Relaxed structures: WMoO6

Biaxial strain was applied to a sheet of WMoO6 in its plane. Positive strain is tensile. Only the atoms relaxed in the strained cells.

A sheet of WMoO6, -2.4% biaxial strain in its plane, relaxed in PBE (GPAW) (doubtful):
8
Lattice="3.6859 0 0 0 3.6502 0 0 0 19.3544" pbc="T T F"
O 0 0 6.3
W 0 0 7.992
O 1.843 0 8.39
O 0 1.825 8.568
O 0 0 10.804
O 1.843 1.825 11.007
Mo 0 1.825 11.38
O 0 1.825 13.048

A sheet of WMoO6, -1.2% biaxial strain in its plane, relaxed in PBE (GPAW) (doubtful):
8
Lattice="3.7312 0 0 0 3.6951 0 0 0 19.3544" pbc="T T F"
O 0 0 6.385
W 0 0 8.076
O 1.866 0 8.419
O 0 1.848 8.627
O 0 0 10.744
O 1.866 1.848 10.977
Mo 0 1.848 11.297
O 0 1.848 12.965

A sheet of WMoO6, +1.2% biaxial strain in its plane, relaxed in PBE (GPAW) (doubtful):
8
Lattice="3.8218 0 0 0 3.7848 0 0 0 19.3544" pbc="T T F"
O 0 0 6.485
W 0 0 8.174
O 1.911 0 8.443
O 0 1.892 8.675
O 0 0 10.695
O 1.911 1.892 10.949
Mo 0 1.892 11.201
O 0 1.892 12.867

A sheet of WMoO6, +2.4% biaxial strain in its plane, relaxed in PBE (GPAW) (doubtful):
8
Lattice="3.8671 0 0 0 3.8297 0 0 0 19.3544" pbc="T T F"
O 0 0 6.52
W 0 0 8.209
O 1.934 0 8.453
O 0 1.915 8.687
O 0 0 10.682
O 1.934 1.915 10.939
Mo 0 1.915 11.167
O 0 1.915 12.833
